HfZrTi2N4 (I-4m2)

The starting structure is that of HfN (Fm-3m), with 1/2 of the Hf replaced by Ti and 1/4 of the Hf replaced by Zr in one ordered arrangement.

Method
Structure relaxed by PBEsol in a DFT program. Relaxed separately: the machine-learned potential PET-MAD-S 1.6 and r2SCAN.

Computing times, on virtual CPUs of a shared Intel Xeon (Granite Rapids) server
Method | k-points | One run
PBEsol | 12×12×12 | 2.7 min on 1 CPU
r2SCAN | 12×12×12 | 2.6 min on 1 CPU
PET-MAD-S 1.6 | n/a | under 1 s on 1 CPU
One run is the wall time to compute the 8-atom cell from scratch, at fixed geometry with those k-points, plus any analysis of its bands, orbitals and charges, which differs between methods.

The resistivity is only the part that phonons cause in a perfect, ordered crystal, by the Boltzmann equation with harmonic phonons and no thermal expansion. In tests, half of 39 compounds measured 1.2 to 2 times PBEsol's, in part from their defects. A third measured more, carbides often several times as much, and a few somewhat less. Spin-orbit coupling is left out, and can matter with Hf: in tests with Ta, W, Re, Ir and Pt, leaving it out put the resistivity 4 to 36% low. The mean over directions is the inverse of the mean conductivity, and is near a polycrystal's value.

Structure
{"space_group": "I-4m2 (No. 119)", "abc_angstrom": [4.394, 4.394, 8.741], "angles": [90, 90, 90], "sites": [["N", "4e", 0, 0, 0.2472], ["N", "4f", 0, 0.5, 0.006], ["Ti", "2a", 0, 0, 0], ["Ti", "2c", 0, 0.5, 0.25], ["Zr", "2d", 0.5, 0, 0.25], ["Hf", "2b", 0, 0, 0.5]]}

Stability
At 0 K, PBEsol finds no imaginary vibration in a supercell of 216 atoms.

Properties
Method | Formation energy (eV/atom) | Volume per atom (Å³) | Resistivity from phonons at 300 K (mean over directions), in μΩ cm | Bulk modulus (GPa)
PBEsol | −1.866 | 10.55 | 20.8 | 280
PET-MAD-S 1.6 | −1.932 | 10.81 | n/a | 235
r2SCAN | −1.887 | 10.77 | n/a | 275

It has no band gap in PBEsol.